Relaxed structures: Pt3Ag

In Pt3Ag, one Pt atom in 24 was replaced by Li, Mg or Mo. All runs used one cell of 32 atoms, in which the atoms and the lattice relaxed.

Li substituting for Pt in Pt3Ag (Pm-3m), 1 in 24, relaxed in r2SCAN:
{"group": "P4/mmm", "cell": {"a": 7.894, "c": 7.985}, "sites": [["Ag", "4j", 0.2438, 0.2438, 0], ["Ag", "4k", 0.2516, 0.2516, 0.5], ["Li", "1a", 0, 0, 0], ["Pt", "1b", 0, 0, 0.5], ["Pt", "1c", 0.5, 0.5, 0], ["Pt", "1d", 0.5, 0.5, 0.5], ["Pt", "2e", 0, 0.5, 0.5], ["Pt", "2f", 0, 0.5, 0], ["Pt", "8s", 0, 0.2472, 0.2522], ["Pt", "8t", 0.2491, 0.5, 0.2474]]}

Li substituting for Pt in Pt3Ag (Pm-3m), 1 in 24, relaxed in PBEsol:
{"group": "P4/mmm", "cell": {"a": 7.841, "c": 7.918}, "sites": [["Ag", "4j", 0.2437, 0.2437, 0], ["Ag", "4k", 0.2516, 0.2516, 0.5], ["Li", "1a", 0, 0, 0], ["Pt", "1b", 0, 0, 0.5], ["Pt", "1c", 0.5, 0.5, 0], ["Pt", "1d", 0.5, 0.5, 0.5], ["Pt", "2e", 0, 0.5, 0.5], ["Pt", "2f", 0, 0.5, 0], ["Pt", "8s", 0, 0.248, 0.2524], ["Pt", "8t", 0.2495, 0.5, 0.2473]]}

Li substituting for Pt in Pt3Ag (Pm-3m), 1 in 24, relaxed in HSE06:
{"group": "P4/mmm", "cell": {"a": 7.878, "c": 7.978}, "sites": [["Ag", "4j", 0.245, 0.245, 0], ["Ag", "4k", 0.2511, 0.2511, 0.5], ["Li", "1a", 0, 0, 0], ["Pt", "1b", 0, 0, 0.5], ["Pt", "1c", 0.5, 0.5, 0], ["Pt", "1d", 0.5, 0.5, 0.5], ["Pt", "2e", 0, 0.5, 0.5], ["Pt", "2f", 0, 0.5, 0], ["Pt", "8s", 0, 0.2454, 0.251], ["Pt", "8t", 0.2474, 0.5, 0.2484]]}

Mg substituting for Pt in Pt3Ag (Pm-3m), 1 in 24, relaxed in r2SCAN:
{"group": "P4/mmm", "cell": {"a": 7.922, "c": 7.974}, "sites": [["Ag", "4j", 0.2489, 0.2489, 0], ["Ag", "4k", 0.2504, 0.2504, 0.5], ["Mg", "1a", 0, 0, 0], ["Pt", "1b", 0, 0, 0.5], ["Pt", "1c", 0.5, 0.5, 0], ["Pt", "1d", 0.5, 0.5, 0.5], ["Pt", "2e", 0, 0.5, 0.5], ["Pt", "2f", 0, 0.5, 0], ["Pt", "8s", 0, 0.2474, 0.2501], ["Pt", "8t", 0.2487, 0.5, 0.2497]]}

Mg substituting for Pt in Pt3Ag (Pm-3m), 1 in 24, relaxed in PBEsol:
{"group": "P4/mmm", "cell": {"a": 7.868, "c": 7.913}, "sites": [["Ag", "4j", 0.2483, 0.2483, 0], ["Ag", "4k", 0.2506, 0.2506, 0.5], ["Mg", "1a", 0, 0, 0], ["Pt", "1b", 0, 0, 0.5], ["Pt", "1c", 0.5, 0.5, 0], ["Pt", "1d", 0.5, 0.5, 0.5], ["Pt", "2e", 0, 0.5, 0.5], ["Pt", "2f", 0, 0.5, 0], ["Pt", "8s", 0, 0.2486, 0.2511], ["Pt", "8t", 0.2494, 0.5, 0.2493]]}

Mg substituting for Pt in Pt3Ag (Pm-3m), 1 in 24, relaxed in HSE06:
{"group": "P4/mmm", "cell": {"a": 7.905, "c": 7.974}, "sites": [["Ag", "4j", 0.2498, 0.2498, 0], ["Ag", "4k", 0.2501, 0.2501, 0.5], ["Mg", "1a", 0, 0, 0], ["Pt", "1b", 0, 0, 0.5], ["Pt", "1c", 0.5, 0.5, 0], ["Pt", "1d", 0.5, 0.5, 0.5], ["Pt", "2e", 0, 0.5, 0.5], ["Pt", "2f", 0, 0.5, 0], ["Pt", "8s", 0, 0.246, 0.2492], ["Pt", "8t", 0.247, 0.5, 0.2504]]}

Mo substituting for Pt in Pt3Ag (Pm-3m), 1 in 24, relaxed in r2SCAN:
{"group": "P4/mmm", "cell": {"a": 7.96, "c": 7.891}, "sites": [["Ag", "4j", 0.2536, 0.2536, 0], ["Ag", "4k", 0.2473, 0.2473, 0.5], ["Mo", "1a", 0, 0, 0], ["Pt", "1b", 0, 0, 0.5], ["Pt", "1c", 0.5, 0.5, 0], ["Pt", "1d", 0.5, 0.5, 0.5], ["Pt", "2e", 0, 0.5, 0.5], ["Pt", "2f", 0, 0.5, 0], ["Pt", "8s", 0, 0.2453, 0.2412], ["Pt", "8t", 0.248, 0.5, 0.2527]]}

Mo substituting for Pt in Pt3Ag (Pm-3m), 1 in 24, relaxed in PBEsol:
{"group": "P4/mmm", "cell": {"a": 7.897, "c": 7.844}, "sites": [["Ag", "4j", 0.2525, 0.2525, 0], ["Ag", "4k", 0.2478, 0.2478, 0.5], ["Mo", "1a", 0, 0, 0], ["Pt", "1b", 0, 0, 0.5], ["Pt", "1c", 0.5, 0.5, 0], ["Pt", "1d", 0.5, 0.5, 0.5], ["Pt", "2e", 0, 0.5, 0.5], ["Pt", "2f", 0, 0.5, 0], ["Pt", "8s", 0, 0.2461, 0.2427], ["Pt", "8t", 0.2485, 0.5, 0.252]]}

Mo substituting for Pt in Pt3Ag (Pm-3m), 1 in 24, relaxed in HSE06:
{"group": "P4/mmm", "cell": {"a": 7.948, "c": 7.87}, "sites": [["Ag", "4j", 0.2541, 0.2541, 0], ["Ag", "4k", 0.2471, 0.2471, 0.5], ["Mo", "1a", 0, 0, 0], ["Pt", "1b", 0, 0, 0.5], ["Pt", "1c", 0.5, 0.5, 0], ["Pt", "1d", 0.5, 0.5, 0.5], ["Pt", "2e", 0, 0.5, 0.5], ["Pt", "2f", 0, 0.5, 0], ["Pt", "8s", 0, 0.2441, 0.2401], ["Pt", "8t", 0.247, 0.5, 0.2527]]}
